Relaxed structures: AuCu2AsS4

In AuCu2AsS4, one As atom in 4 was replaced by Si, P or Ge. All runs used one cell of 32 atoms, in which the atoms and the lattice relaxed.

AuCu2AsS4 (P-42m), relaxed in PBEsol (Quantum ESPRESSO):
{"group": "P-42m", "cell": {"a": 5.396, "c": 5.262}, "sites": [["As", "1a", 0, 0, 0], ["Au", "1d", 0.5, 0.5, 0], ["Cu", "2f", 0, 0.5, 0.5], ["S", "4n", 0.2444, 0.2444, 0.2691]]}

Si substituting for As in AuCu2AsS4 (P-42m), 1 in 4, relaxed in PBEsol (Quantum ESPRESSO):
{"group": "I-42m", "cell": {"a": 10.775, "c": 10.388}, "sites": [["As", "2b", 0, 0, 0.5], ["As", "4c", 0, 0.5, 0], ["Au", "8i", 0.25, 0.25, 0.0011], ["Cu", "16j", 0.0002, 0.2487, 0.2474], ["S", "8i", 0.1142, 0.1142, 0.8751], ["S", "8i", 0.1223, 0.1223, 0.3652], ["S", "16j", 0.121, 0.3779, 0.6348], ["Si", "2a", 0, 0, 0]]}

P substituting for As in AuCu2AsS4 (P-42m), 1 in 4, relaxed in PBEsol (Quantum ESPRESSO):
{"group": "I-42m", "cell": {"a": 10.804, "c": 10.367}, "sites": [["As", "2b", 0, 0, 0.5], ["As", "4c", 0, 0.5, 0], ["Au", "8i", 0.2224, 0.2224, 0.5151], ["Cu", "16j", 0.0048, 0.247, 0.7613], ["P", "2a", 0, 0, 0], ["S", "8i", 0.1172, 0.1172, 0.8923], ["S", "8i", 0.1179, 0.1179, 0.3497], ["S", "16j", 0.1218, 0.3768, 0.6374]]}

Ge substituting for As in AuCu2AsS4 (P-42m), 1 in 4, relaxed in PBEsol (Quantum ESPRESSO):
{"group": "I-42m", "cell": {"a": 10.795, "c": 10.424}, "sites": [["As", "2b", 0, 0, 0.5], ["As", "4c", 0, 0.5, 0], ["Au", "8i", 0.2498, 0.2498, 0.0021], ["Cu", "16j", 0.0002, 0.2494, 0.2493], ["Ge", "2a", 0, 0, 0], ["S", "8i", 0.1194, 0.1194, 0.8688], ["S", "8i", 0.1224, 0.1224, 0.3661], ["S", "16j", 0.1213, 0.3784, 0.6348]]}
